Relaxed structures: ScPd9Ag2

In ScPd9Ag2, one Ag atom in 8 was replaced by Cu, Cd or Au. All runs used one cell of 48 atoms, in which the atoms and the lattice relaxed.

ScPd9Ag2 (P4/mmm), relaxed in r2SCAN:
{"group": "P4/mmm", "cell": {"a": 3.964, "c": 11.861}, "sites": [["Ag", "2g", 0, 0, 0.3346], ["Pd", "1c", 0.5, 0.5, 0], ["Pd", "2e", 0, 0.5, 0.5], ["Pd", "2h", 0.5, 0.5, 0.3322], ["Pd", "4i", 0, 0.5, 0.1657], ["Sc", "1a", 0, 0, 0]]}

ScPd9Ag2 (P4/mmm), relaxed in PBEsol:
{"group": "P4/mmm", "cell": {"a": 3.928, "c": 11.757}, "sites": [["Ag", "2g", 0, 0, 0.3347], ["Pd", "1c", 0.5, 0.5, 0], ["Pd", "2e", 0, 0.5, 0.5], ["Pd", "2h", 0.5, 0.5, 0.3329], ["Pd", "4i", 0, 0.5, 0.1664], ["Sc", "1a", 0, 0, 0]]}

Cu substituting for Ag in ScPd9Ag2 (P4/mmm), 1 in 8, relaxed in r2SCAN:
{"group": "I4mm", "cell": {"a": 7.911, "c": 23.663}, "sites": [["Ag", "2a", 0, 0, 0.333], ["Ag", "2a", 0, 0, 0.6672], ["Ag", "2a", 0, 0, 0.8323], ["Ag", "4b", 0, 0.5, 0.1673], ["Ag", "4b", 0, 0.5, 0.3318], ["Cu", "2a", 0, 0, 0.168], ["Pd", "8c", 0.2459, 0.2459, 0.1661], ["Pd", "8c", 0.2495, 0.2495, 0.0005], ["Pd", "8c", 0.2496, 0.2496, 0.3334], ["Pd", "8d", 0, 0.2457, 0.2485], ["Pd", "8d", 0, 0.2459, 0.0844], ["Pd", "8d", 0, 0.2504, 0.4173], ["Pd", "8d", 0, 0.2504, 0.917], ["Pd", "8d", 0, 0.2505, 0.7494], ["Pd", "8d", 0, 0.251, 0.5833], ["Sc", "2a", 0, 0, 0.5004], ["Sc", "2a", 0, 0, 0.9997], ["Sc", "4b", 0, 0.5, 0.0007]]}

Cu substituting for Ag in ScPd9Ag2 (P4/mmm), 1 in 8, relaxed in PBEsol:
{"group": "I4mm", "cell": {"a": 7.842, "c": 23.462}, "sites": [["Ag", "2a", 0, 0, 0.3329], ["Ag", "2a", 0, 0, 0.6672], ["Ag", "2a", 0, 0, 0.8323], ["Ag", "4b", 0, 0.5, 0.1673], ["Ag", "4b", 0, 0.5, 0.3318], ["Cu", "2a", 0, 0, 0.1678], ["Pd", "8c", 0.2464, 0.2464, 0.1665], ["Pd", "8c", 0.2495, 0.2495, 0.0005], ["Pd", "8c", 0.2496, 0.2496, 0.3331], ["Pd", "8d", 0, 0.246, 0.2486], ["Pd", "8d", 0, 0.2461, 0.0846], ["Pd", "8d", 0, 0.2504, 0.417], ["Pd", "8d", 0, 0.2504, 0.9167], ["Pd", "8d", 0, 0.2505, 0.7495], ["Pd", "8d", 0, 0.2509, 0.5836], ["Sc", "2a", 0, 0, 0.5004], ["Sc", "2a", 0, 0, 0.9997], ["Sc", "4b", 0, 0.5, 0.0007]]}

Cd substituting for Ag in ScPd9Ag2 (P4/mmm), 1 in 8, relaxed in r2SCAN:
{"group": "I4mm", "cell": {"a": 7.93, "c": 23.759}, "sites": [["Ag", "2a", 0, 0, 0.3326], ["Ag", "2a", 0, 0, 0.6673], ["Ag", "2a", 0, 0, 0.8327], ["Ag", "4b", 0, 0.5, 0.1674], ["Ag", "4b", 0, 0.5, 0.3329], ["Cd", "2a", 0, 0, 0.1676], ["Pd", "8c", 0.2496, 0.2496, 0.6661], ["Pd", "8c", 0.2499, 0.2499, 0.8341], ["Pd", "8c", 0.2499, 0.2499, 0.4998], ["Pd", "8d", 0, 0.2498, 0.7502], ["Pd", "8d", 0, 0.2498, 0.4171], ["Pd", "8d", 0, 0.2499, 0.9172], ["Pd", "8d", 0, 0.2499, 0.5826], ["Pd", "8d", 0, 0.2506, 0.0826], ["Pd", "8d", 0, 0.2507, 0.2503], ["Sc", "2a", 0, 0, 0.5], ["Sc", "2a", 0, 0, 0], ["Sc", "4b", 0, 0.5, 0.4996]]}

Cd substituting for Ag in ScPd9Ag2 (P4/mmm), 1 in 8, relaxed in PBEsol:
{"group": "I4mm", "cell": {"a": 7.861, "c": 23.552}, "sites": [["Ag", "2a", 0, 0, 0.3325], ["Ag", "2a", 0, 0, 0.6674], ["Ag", "2a", 0, 0, 0.8327], ["Ag", "4b", 0, 0.5, 0.1674], ["Ag", "4b", 0, 0.5, 0.3329], ["Cd", "2a", 0, 0, 0.1675], ["Pd", "8c", 0.2494, 0.2494, 0.6664], ["Pd", "8c", 0.2499, 0.2499, 0.8337], ["Pd", "8c", 0.2499, 0.2499, 0.4998], ["Pd", "8d", 0, 0.2498, 0.583], ["Pd", "8d", 0, 0.2498, 0.7502], ["Pd", "8d", 0, 0.2498, 0.4167], ["Pd", "8d", 0, 0.2499, 0.9169], ["Pd", "8d", 0, 0.2509, 0.2503], ["Pd", "8d", 0, 0.251, 0.0829], ["Sc", "2a", 0, 0, 0], ["Sc", "2a", 0, 0, 0.5], ["Sc", "4b", 0, 0.5, 0.4997]]}

Au substituting for Ag in ScPd9Ag2 (P4/mmm), 1 in 8, relaxed in r2SCAN:
{"group": "I4mm", "cell": {"a": 7.927, "c": 23.73}, "sites": [["Ag", "2a", 0, 0, 0.3329], ["Ag", "2a", 0, 0, 0.667], ["Ag", "2a", 0, 0, 0.8328], ["Ag", "4b", 0, 0.5, 0.1673], ["Ag", "4b", 0, 0.5, 0.3326], ["Au", "2a", 0, 0, 0.1678], ["Pd", "8c", 0.2499, 0.2499, 0.834], ["Pd", "8c", 0.2499, 0.2499, 0], ["Pd", "8c", 0.25, 0.25, 0.1661], ["Pd", "8d", 0, 0.2496, 0.0828], ["Pd", "8d", 0, 0.2496, 0.75], ["Pd", "8d", 0, 0.2501, 0.9171], ["Pd", "8d", 0, 0.2501, 0.4172], ["Pd", "8d", 0, 0.2501, 0.5827], ["Pd", "8d", 0, 0.2504, 0.2501], ["Sc", "2a", 0, 0, 0.5], ["Sc", "2a", 0, 0, 0.9998], ["Sc", "4b", 0, 0.5, 0.4999]]}

Au substituting for Ag in ScPd9Ag2 (P4/mmm), 1 in 8, relaxed in PBEsol:
{"group": "I4mm", "cell": {"a": 7.857, "c": 23.528}, "sites": [["Ag", "2a", 0, 0, 0.3329], ["Ag", "2a", 0, 0, 0.6671], ["Ag", "2a", 0, 0, 0.8327], ["Ag", "4b", 0, 0.5, 0.1673], ["Ag", "4b", 0, 0.5, 0.3326], ["Au", "2a", 0, 0, 0.1677], ["Pd", "8c", 0.2499, 0.2499, 0.8336], ["Pd", "8c", 0.2499, 0.2499, 0], ["Pd", "8c", 0.2499, 0.2499, 0.6664], ["Pd", "8d", 0, 0.2497, 0.0832], ["Pd", "8d", 0, 0.2497, 0.75], ["Pd", "8d", 0, 0.2501, 0.9168], ["Pd", "8d", 0, 0.2501, 0.4168], ["Pd", "8d", 0, 0.2502, 0.583], ["Pd", "8d", 0, 0.2503, 0.2501], ["Sc", "2a", 0, 0, 0.5], ["Sc", "2a", 0, 0, 0.9998], ["Sc", "4b", 0, 0.5, 0.4999]]}
